SnNbVS6 (P3m1)

The starting structure is that of SnS2 (P-3m1), with 1/3 of the Sn replaced by V and 1/3 of the Sn replaced by Nb in one ordered arrangement.

The geometry is from r2SCAN+D3(BJ) (our DFT code, 500 eV cutoff) under symmetry constraints. Single-point runs followed with LDA (GPAW) and all-electron PBEsol (FLEUR). Values from rVV10 (our DFT code) follow a separate relaxation.

Computing times, on virtual CPUs of a shared AMD EPYC server
Method | k-points | One run
r2SCAN+D3(BJ) (our DFT code) | 10×10×2 | 77 s on 1 CPU
r2SCAN+D3(BJ) (VASP) | 10×10×2 | not given
rVV10 (our DFT code) | 10×10×2 | 59 s on 1 CPU
LDA (GPAW) | 10×10×2 | not given
PBEsol (FLEUR) | 10×10×2 | not given
r2SCAN+rVV10 (VASP) | 10×10×2 | not given
HSE06+D3(BJ) (our DFT code) | 6×6×1 | 66 s on 2 CPUs
PBEsol+DMFT (w2dynamics) | 12×12×2 | not given
One run is the wall time to compute the 9-atom cell from scratch, at fixed geometry with those k-points, plus any analysis of its bands, orbitals and charges, which differs between methods. DMFT's k-points and times are for primitive cells, which can have fewer atoms, and one run covers its bands and all the iterations of its loop.

r2SCAN+D3(BJ) tends to overstate a metal's moments. The formation energy's elemental references include the S8 molecule. The density of states is a broadened average over interpolated bands, and can be 20% or more from the value at the Fermi level itself. Bulk SnNbVS6 was computed with parallel spins. At its relaxed geometry under rVV10, the lower of two antiparallel starts ends within 15 meV per magnetic atom, so the true order is left open.

Property | r2SCAN+D3(BJ) | rVV10 | LDA | PBEsol
Formation energy (eV/atom) | −0.930 | −0.815 | n/a | n/a
Density of states within 0.4 eV of E_F (states/eV per atom) | 0.42 | 0.48 | 0.49 | 0.46

At 0 K, rVV10 finds it unstable, with imaginary vibration at the zone centre (down to 127i cm⁻¹).

The crystal is trigonal (P3m1). Its primitive cell in extended XYZ format, in Å:
9
Lattice="3.4504 0 0 -1.7252 2.9882 0 0 0 17.4211" pbc="T T T"
S 0 1.992 1.576
S 1.725 0.996 4.528
S 0 1.992 7.211
S 1.725 0.996 10.019
S 0 1.992 13.001
S 1.725 0.996 15.929
V 0 0 5.866
Nb 0 0 11.508
Sn 0 0 0.046